Relaxed structures: Ni4Zn3Ge

In Ni4Zn3Ge, a fraction x of the Zn atoms was replaced by Hg. Every composition used one cell of 16 atoms with 6 of these sites, and the atoms and the lattice relaxed.

Ni4Zn3Ge (Fmmm), relaxed in r2SCAN (VASP):
{"group": "Fmmm", "cell": {"a": 5.436, "b": 5.438, "c": 12.716}, "sites": [["Ge", "4b", 0, 0, 0.5], ["Ni", "16j", 0.25, 0.25, 0.1216], ["Zn", "4a", 0, 0, 0], ["Zn", "8i", 0, 0, 0.2478]]}

Ni4Zn3Ge (Fmmm), relaxed in PBEsol (VASP):
{"group": "Fmmm", "cell": {"a": 5.416, "b": 5.425, "c": 12.69}, "sites": [["Ge", "4b", 0, 0, 0.5], ["Ni", "16j", 0.25, 0.25, 0.1216], ["Zn", "4a", 0, 0, 0], ["Zn", "8i", 0, 0, 0.2478]]}

Ni4Zn3Ge (Fmmm), relaxed in LAK (VASP):
{"group": "Fmmm", "cell": {"a": 5.495, "b": 5.503, "c": 13.034}, "sites": [["Ge", "4b", 0, 0, 0.5], ["Ni", "16j", 0.25, 0.25, 0.1211], ["Zn", "4a", 0, 0, 0], ["Zn", "8i", 0, 0, 0.2482]]}

Ni8Zn5HgGe2 (Cmmm), relaxed in PBEsol (VASP):
{"group": "Cmmm", "cell": {"a": 6.424, "b": 10.902, "c": 5.54}, "sites": [["Ge", "2b", 0, 0.5, 0], ["Ge", "2d", 0, 0, 0.5], ["Hg", "2a", 0, 0, 0], ["Ni", "16r", 0.2337, 0.3745, 0.2563], ["Zn", "2c", 0, 0.5, 0.5], ["Zn", "4i", 0, 0.2454, 0], ["Zn", "4j", 0, 0.2449, 0.5]]}

Ni8Zn3Hg3Ge2 (Amm2), unstable to distortion according to a learned potential, relaxed in PBEsol (VASP):
{"group": "Amm2", "cell": {"a": 6.144, "b": 6.134, "c": 11.139}, "sites": [["Ge", "2a", 0, 0, 0.514], ["Ge", "2b", 0.5, 0, 0.0065], ["Hg", "2a", 0, 0, 0.2652], ["Hg", "2a", 0, 0, 0.9981], ["Hg", "2b", 0.5, 0, 0.4932], ["Ni", "8f", 0.2534, 0.247, 0.6256], ["Ni", "8f", 0.2763, 0.2218, 0.8706], ["Zn", "2a", 0, 0, 0.7514], ["Zn", "2b", 0.5, 0, 0.2488], ["Zn", "2b", 0.5, 0, 0.738]]}

Ni8Zn3Hg3Ge2 (Amm2), unstable to distortion according to a learned potential, relaxed in LAK (VASP):
{"group": "Amm2", "cell": {"a": 6.485, "b": 6.203, "c": 11.265}, "sites": [["Ge", "2a", 0, 0, 0.4789], ["Ge", "2b", 0.5, 0, 0.9944], ["Hg", "2a", 0, 0, 0.0017], ["Hg", "2a", 0, 0, 0.7317], ["Hg", "2b", 0.5, 0, 0.5098], ["Ni", "8f", 0.2559, 0.2447, 0.3754], ["Ni", "8f", 0.2787, 0.2179, 0.1296], ["Zn", "2a", 0, 0, 0.2473], ["Zn", "2b", 0.5, 0, 0.2623], ["Zn", "2b", 0.5, 0, 0.7541]]}

Ni8ZnHg5Ge2 (Amm2), unstable to distortion according to a learned potential, relaxed in PBEsol (VASP):
{"group": "Amm2", "cell": {"a": 6.052, "b": 6.134, "c": 12.021}, "sites": [["Ge", "2a", 0, 0, 0.4994], ["Ge", "2b", 0.5, 0, 0.9952], ["Hg", "2a", 0, 0, 0.2495], ["Hg", "2a", 0, 0, 0.7415], ["Hg", "2a", 0, 0, 0.9968], ["Hg", "2b", 0.5, 0, 0.5031], ["Hg", "2b", 0.5, 0, 0.7502], ["Ni", "8f", 0.2532, 0.2429, 0.3831], ["Ni", "8f", 0.2733, 0.2233, 0.1186], ["Zn", "2b", 0.5, 0, 0.2575]]}

Ni4Hg3Ge (Fmmm), relaxed in r2SCAN (VASP):
{"group": "Fmmm", "cell": {"a": 6.093, "b": 6.094, "c": 12.594}, "sites": [["Ge", "4b", 0, 0, 0.5], ["Hg", "4a", 0, 0, 0], ["Hg", "8i", 0, 0, 0.2501], ["Ni", "16j", 0.25, 0.25, 0.1114]]}

Ni4Hg3Ge (Fmmm), relaxed in PBEsol (VASP):
{"group": "Fmmm", "cell": {"a": 6.057, "b": 6.059, "c": 12.486}, "sites": [["Ge", "4b", 0, 0, 0.5], ["Hg", "4a", 0, 0, 0], ["Hg", "8i", 0, 0, 0.2501], ["Ni", "16j", 0.25, 0.25, 0.1124]]}
